Monoclinic NaCdI3 from first principles

This crystal was built from AgCdCl3 (C2/m) by replacing Cl by I, then replacing Ag by Na.

How was it computed?
We optimised the atoms and lattice with plane-wave rVV10 in our DFT code, keeping the symmetry. For comparison we relaxed it with the hybrid HSE06+D3(BJ) (our DFT code).

Computing times, on virtual CPUs of a shared AMD EPYC server
Method | k-points | One run
rVV10 (our DFT code) | 6×3×6 | 88 s on 1 CPU
r2SCAN+D3(BJ) (our DFT code) | 6×3×6 | 79 s on 1 CPU
N12-SX (VASP) | 3×2×3 | not given
HSE06+D3(BJ) (our DFT code) | 4×2×4 | 67 s on 2 CPUs
One run is the wall time to compute the 10-atom cell from scratch, at fixed geometry with those k-points, plus any analysis of its bands, orbitals and charges, which differs between methods. Semilocal runs correct the energies, forces and stresses of HSE06+D3(BJ) (our DFT code) for a coarse k-mesh, and a single run's time leaves them out.

An atom moved by 1.3 Å as the cell relaxed, so its bonds may not be those that it was built with. The cell's proportions changed by 43% as it relaxed. Spin-orbit coupling is left out of the properties listed below, though the crystal holds I. The formation energy's elemental references include the I2 molecule. HSE06+D3(BJ) (our DFT code): In tests on layered crystals, this functional made a layer's own lattice about 1% too small, and put the layers about 3% too close. The HSE06+D3(BJ) k-mesh is coarse, which can put its gap about 0.05 eV off. The geometry comes from the rVV10 functional, which tends to make lattice constants too large, by up to about 3%.

Where are the atoms?
The crystal is monoclinic (C2/m). Its primitive cell in JSON:
{"lattice_angstrom": [[0.0, 4.5083, 0.0], [-1.3844, 0.0, 10.321], [7.9194, -2.2542, -0.2883]], "species": ["I", "I", "I", "I", "I", "I", "Na", "Na", "Cd", "Cd"], "fractional": [[0.1401, 0.0314, 0.2801], [0.8599, 0.9686, 0.7199], [0.2232, 0.6579, 0.4464], [0.7768, 0.3421, 0.5536], [0.4979, 0.2947, 0.9957], [0.5021, 0.7053, 0.0043], [0.1272, 0.3641, 0.2544], [0.8728, 0.6359, 0.7456], [0.3261, 0.1558, 0.6521], [0.6739, 0.8442, 0.3479]]}

What does the calculation predict?
Property | rVV10 | HSE06+D3(BJ)
Band gap (eV) | 1.80 | 3.23
Formation energy (eV/atom) | −1.118 | −1.221
Volume per atom (Å³) | 36.67 | 34.08

In rVV10 the gap is nearly direct; the valence edge is mainly I p. VdW-DF2 in the program VASP disagrees on the volume per atom, giving 40.31 Å³.

What is known of its stability?
At 0 K, rVV10 finds almost no stiffness against one strain.